Relaxed structures: Y3AgGa12

One point defect at a time was put into Y3AgGa12: Ga vacancy (site 1 of 5); Y vacancy (site 1 of 2); Ag-on-Y antisite (site 2 of 2). The perfect cell has 32 atoms. Its lattice was held, and the atoms relaxed.

A neutral Ga vacancy (site 1 of 5) in Y3AgGa12 (P4/mmm), 32-atom cell, relaxed in r2SCAN:
{"group": "I4/mmm", "cell": {"a": 5.931, "c": 34.212}, "sites": [["Ag", "4d", 0, 0.5, 0.25], ["Ga", "2b", 0, 0, 0.5], ["Ga", "4e", 0, 0, 0.1234], ["Ga", "4e", 0, 0, 0.248], ["Ga", "4e", 0, 0, 0.3885], ["Ga", "16m", 0.2343, 0.2343, 0.0636], ["Ga", "16m", 0.2438, 0.2438, 0.306], ["Y", "4c", 0, 0.5, 0], ["Y", "8g", 0, 0.5, 0.1293]]}

A neutral Ga vacancy (site 1 of 5) in Y3AgGa12 (P4/mmm), 32-atom cell, relaxed in PBEsol:
{"group": "I4/mmm", "cell": {"a": 5.905, "c": 33.591}, "sites": [["Ag", "4d", 0, 0.5, 0.25], ["Ga", "2b", 0, 0, 0.5], ["Ga", "4e", 0, 0, 0.1246], ["Ga", "4e", 0, 0, 0.2487], ["Ga", "4e", 0, 0, 0.3847], ["Ga", "16m", 0.238, 0.238, 0.0634], ["Ga", "16m", 0.2453, 0.2453, 0.3066], ["Y", "4c", 0, 0.5, 0], ["Y", "8g", 0, 0.5, 0.1286]]}

A neutral Y vacancy (site 1 of 2) in Y3AgGa12 (P4/mmm), 32-atom cell, relaxed in r2SCAN:
{"group": "I4/mmm", "cell": {"a": 5.931, "c": 34.212}, "sites": [["Ag", "4e", 0, 0, 0.2355], ["Ga", "4c", 0, 0.5, 0], ["Ga", "4d", 0, 0.5, 0.25], ["Ga", "8g", 0, 0.5, 0.1165], ["Ga", "16m", 0.2311, 0.2311, 0.307], ["Ga", "16m", 0.2372, 0.2372, 0.0597], ["Y", "2b", 0, 0, 0.5], ["Y", "4e", 0, 0, 0.1288], ["Y", "4e", 0, 0, 0.3747]]}

A neutral Y vacancy (site 1 of 2) in Y3AgGa12 (P4/mmm), 32-atom cell, relaxed in PBEsol:
{"group": "I4/mmm", "cell": {"a": 5.905, "c": 33.591}, "sites": [["Ag", "4e", 0, 0, 0.2366], ["Ga", "4c", 0, 0.5, 0], ["Ga", "4d", 0, 0.5, 0.25], ["Ga", "8g", 0, 0.5, 0.1192], ["Ga", "16m", 0.2334, 0.2334, 0.3079], ["Ga", "16m", 0.238, 0.238, 0.0596], ["Y", "2b", 0, 0, 0.5], ["Y", "4e", 0, 0, 0.1279], ["Y", "4e", 0, 0, 0.375]]}

A neutral Ag-on-Y antisite (site 2 of 2) in Y3AgGa12 (P4/mmm), 32-atom cell, relaxed in r2SCAN:
{"group": "I4mm", "cell": {"a": 5.931, "c": 34.212}, "sites": [["Ag", "2a", 0, 0, 0.1135], ["Ag", "2a", 0, 0, 0.2638], ["Ag", "2a", 0, 0, 0.7364], ["Ga", "4b", 0, 0.5, 0.0003], ["Ga", "4b", 0, 0.5, 0.1256], ["Ga", "4b", 0, 0.5, 0.2491], ["Ga", "4b", 0, 0.5, 0.3809], ["Ga", "8c", 0.227, 0.227, 0.1906], ["Ga", "8c", 0.2305, 0.2305, 0.8055], ["Ga", "8c", 0.2425, 0.2425, 0.5658], ["Ga", "8c", 0.2492, 0.2492, 0.4371], ["Y", "2a", 0, 0, 0.0023], ["Y", "2a", 0, 0, 0.3703], ["Y", "2a", 0, 0, 0.5002], ["Y", "2a", 0, 0, 0.6323], ["Y", "2a", 0, 0, 0.8734]]}

A neutral Ag-on-Y antisite (site 2 of 2) in Y3AgGa12 (P4/mmm), 32-atom cell, relaxed in PBEsol:
{"group": "I4mm", "cell": {"a": 5.905, "c": 33.591}, "sites": [["Ag", "2a", 0, 0, 0.117], ["Ag", "2a", 0, 0, 0.2613], ["Ag", "2a", 0, 0, 0.7392], ["Ga", "4b", 0, 0.5, 0.0003], ["Ga", "4b", 0, 0.5, 0.1262], ["Ga", "4b", 0, 0.5, 0.2486], ["Ga", "4b", 0, 0.5, 0.3782], ["Ga", "8c", 0.2297, 0.2297, 0.1904], ["Ga", "8c", 0.234, 0.234, 0.8064], ["Ga", "8c", 0.2456, 0.2456, 0.5657], ["Ga", "8c", 0.249, 0.249, 0.437], ["Y", "2a", 0, 0, 0.0017], ["Y", "2a", 0, 0, 0.3708], ["Y", "2a", 0, 0, 0.5002], ["Y", "2a", 0, 0, 0.6316], ["Y", "2a", 0, 0, 0.8738]]}
